Relaxed structures: La2PtN2

Films of La2PtN2 were cut with (001) or (110) faces. Each has the bulk's composition, and bare surfaces. Indices refer to the conventional cell of the ordered crystal (I4/mmm). The in-plane lattice was held at the bulk's, and all atoms relaxed.

La2PtN2 (I4/mmm), relaxed in PBEsol:
{"group": "I4/mmm", "cell": {"a": 3.706, "c": 12.619}, "sites": [["La", "4e", 0, 0, 0.3508], ["N", "4e", 0, 0, 0.164], ["Pt", "2a", 0, 0, 0]]}

La2PtN2 (I4/mmm), relaxed in r2SCAN+rVV10+SOC:
{"group": "I4/mmm", "cell": {"a": 3.726, "c": 12.718}, "sites": [["La", "4e", 0, 0, 0.3509], ["N", "4e", 0, 0, 0.1643], ["Pt", "2a", 0, 0, 0]]}

The (001) surface of La2PtN2 (I4/mmm), 12.6 Å film, relaxed in r2SCAN:
10
Lattice="3.7418 0 0 0 3.7418 0 0 0 23.4509" pbc="T T F"
N 1.871 1.871 6.416
La 0 0 6.565
Pt 1.871 1.871 8.519
La 0 0 10.447
N 1.871 1.871 10.635
N 0 0 12.816
La 1.871 1.871 13.004
Pt 0 0 14.931
La 1.871 1.871 16.886
N 0 0 17.035

The (001) surface of La2PtN2 (I4/mmm), 12.6 Å film, relaxed in PBEsol:
10
Lattice="3.7056 0 0 0 3.7056 0 0 0 23.4509" pbc="T T F"
N 1.853 1.853 6.483
La 0 0 6.64
Pt 1.853 1.853 8.558
La 0 0 10.456
N 1.853 1.853 10.64
N 0 0 12.811
La 1.853 1.853 12.995
Pt 0 0 14.893
La 1.853 1.853 16.811
N 0 0 16.968

The (001) surface of La2PtN2 (I4/mmm), 12.6 Å film, relaxed in r2SCAN+rVV10+SOC:
10
Lattice="3.7259 0 0 0 3.7259 0 0 0 23.4509" pbc="T T F"
N 1.863 1.863 6.438
La 0 0 6.591
Pt 1.863 1.863 8.532
La 0 0 10.445
N 1.863 1.863 10.634
N 0 0 12.816
La 1.863 1.863 13.006
Pt 0 0 14.919
La 1.863 1.863 16.86
N 0 0 17.013

The (110) surface of La2PtN2 (I4/mmm), 10.5 Å film, relaxed in r2SCAN:
20
Lattice="5.2917 0 0 -2.6459 6.3835 0 0 0 20.8566" pbc="T T F"
La 0 1.98 6.519
La 2.646 4.404 6.519
Pt 2.646 0 6.61
N 2.646 2.106 6.584
N 0 4.278 6.584
Pt 0 0 9.032
N 0 2.101 9.025
N 2.646 4.282 9.025
La 2.646 1.884 9.12
La 0 4.499 9.12
La 0 1.884 11.737
La 2.646 4.499 11.737
Pt 2.646 0 11.824
N 2.646 2.101 11.832
N 0 4.282 11.832
Pt 0 0 14.247
La 2.646 1.98 14.338
N 0 2.106 14.273
N 2.646 4.278 14.273
La 0 4.404 14.338

The (110) surface of La2PtN2 (I4/mmm), 10.5 Å film, relaxed in PBEsol:
20
Lattice="5.2406 0 0 -2.6203 6.3093 0 0 0 20.8566" pbc="T T F"
La 0 1.947 6.551
N 2.62 2.07 6.621
N 0 4.24 6.621
La 2.62 4.362 6.551
Pt 2.62 0 6.666
Pt 0 0 9.024
N 0 2.072 9.029
N 2.62 4.237 9.029
La 2.62 1.86 9.143
La 0 4.449 9.143
La 0 1.86 11.713
La 2.62 4.449 11.713
Pt 2.62 0 11.832
N 2.62 2.072 11.828
N 0 4.237 11.828
Pt 0 0 14.191
N 0 2.07 14.236
N 2.62 4.24 14.236
La 2.62 1.947 14.306
La 0 4.362 14.306

The (110) surface of La2PtN2 (I4/mmm), 10.5 Å film, relaxed in r2SCAN+rVV10+SOC:
20
Lattice="5.2692 0 0 -2.6346 6.3591 0 0 0 20.8566" pbc="T T F"
La 0 1.964 6.527
La 2.635 4.395 6.527
Pt 2.635 0 6.628
N 2.635 2.09 6.595
N 0 4.269 6.595
Pt 0 0 9.033
N 0 2.09 9.028
N 2.635 4.269 9.028
La 2.635 1.872 9.132
La 0 4.487 9.132
La 0 1.872 11.725
La 2.635 4.487 11.725
Pt 2.635 0 11.823
N 2.635 2.09 11.829
N 0 4.269 11.829
Pt 0 0 14.229
La 2.635 1.964 14.33
N 0 2.09 14.262
N 2.635 4.269 14.262
La 0 4.395 14.33
